Relaxed structures: CdZnS2

One point defect at a time was put into CdZnS2: Zn vacancy (site 1 of 3); Cd vacancy (site 2 of 3); Cd vacancy (site 3 of 3). The perfect cell has 36 atoms. Its lattice was held, and the atoms relaxed.

CdZnS2 (P3m1), relaxed in PBEsol (GPAW):
{"group": "P3m1", "cell": {"a": 3.932, "c": 19.565}, "sites": [["Cd", "1a", 0, 0, 0.177], ["Cd", "1b", "1/3", "2/3", 0.6653], ["Cd", "1b", "1/3", "2/3", 0.9983], ["S", "1a", 0, 0, 0.3051], ["S", "1a", 0, 0, 0.6144], ["S", "1a", 0, 0, 0.9476], ["S", "1b", "1/3", "2/3", 0.1258], ["S", "1b", "1/3", "2/3", 0.4603], ["S", "1b", "1/3", "2/3", 0.7934], ["Zn", "1a", 0, 0, 0.4961], ["Zn", "1a", 0, 0, 0.8293], ["Zn", "1b", "1/3", "2/3", 0.3415]]}

A neutral Zn vacancy (site 1 of 3) in CdZnS2 (P3m1), 36-atom cell, spin-polarized, relaxed in PBEsol (GPAW):
{"group": "P31m", "cell": {"a": 6.81, "c": 19.565}, "sites": [["Cd", "1a", 0, 0, 0.1806], ["Cd", "2b", "1/3", "2/3", 0.1784], ["Cd", "3c", 0, 0.6658, 0.9984], ["Cd", "3c", 0, 0.6847, 0.6617], ["S", "1a", 0, 0, 0.3082], ["S", "1a", 0, 0, 0.6003], ["S", "1a", 0, 0, 0.9475], ["S", "2b", "1/3", "2/3", 0.306], ["S", "2b", "1/3", "2/3", 0.6165], ["S", "2b", "1/3", "2/3", 0.9462], ["S", "3c", 0, 0.6521, 0.4627], ["S", "3c", 0, 0.6679, 0.1261], ["S", "3c", 0, 0.6684, 0.7915], ["Zn", "1a", 0, 0, 0.8288], ["Zn", "2b", "1/3", "2/3", 0.4967], ["Zn", "2b", "1/3", "2/3", 0.8268], ["Zn", "3c", 0, 0.6647, 0.346]]}

A neutral Cd vacancy (site 2 of 3) in CdZnS2 (P3m1), 36-atom cell, spin-polarized, relaxed in PBEsol (GPAW):
{"group": "P31m", "cell": {"a": 6.81, "c": 19.565}, "sites": [["Cd", "1a", 0, 0, 0.6657], ["Cd", "2b", "1/3", "2/3", 0.6693], ["Cd", "2b", "1/3", "2/3", 0.9928], ["Cd", "3c", 0, 0.3193, 0.1726], ["S", "1a", 0, 0, 0.1142], ["S", "1a", 0, 0, 0.4602], ["S", "1a", 0, 0, 0.7934], ["S", "2b", "1/3", "2/3", 0.1238], ["S", "2b", "1/3", "2/3", 0.4592], ["S", "2b", "1/3", "2/3", 0.7976], ["S", "3c", 0, 0.3009, 0.9529], ["S", "3c", 0, 0.3327, 0.3027], ["S", "3c", 0, 0.3357, 0.6153], ["Zn", "1a", 0, 0, 0.3401], ["Zn", "2b", "1/3", "2/3", 0.339], ["Zn", "3c", 0, 0.3295, 0.8362], ["Zn", "3c", 0, 0.3343, 0.496]]}

A neutral Cd vacancy (site 3 of 3) in CdZnS2 (P3m1), 36-atom cell, spin-polarized, relaxed in PBEsol (GPAW):
{"group": "P31m", "cell": {"a": 6.81, "c": 19.565}, "sites": [["Cd", "1a", 0, 0, 0.9969], ["Cd", "2b", "1/3", "2/3", 0.6592], ["Cd", "2b", "1/3", "2/3", 0.9961], ["Cd", "3c", 0, 0.3342, 0.1776], ["S", "1a", 0, 0, 0.1254], ["S", "1a", 0, 0, 0.4609], ["S", "1a", 0, 0, 0.7888], ["S", "2b", "1/3", "2/3", 0.1246], ["S", "2b", "1/3", "2/3", 0.4641], ["S", "2b", "1/3", "2/3", 0.7904], ["S", "3c", 0, 0.3002, 0.6195], ["S", "3c", 0, 0.3328, 0.945], ["S", "3c", 0, 0.3345, 0.3061], ["Zn", "1a", 0, 0, 0.3427], ["Zn", "2b", "1/3", "2/3", 0.345], ["Zn", "3c", 0, 0.3262, 0.8237], ["Zn", "3c", 0, 0.33, 0.5026]]}
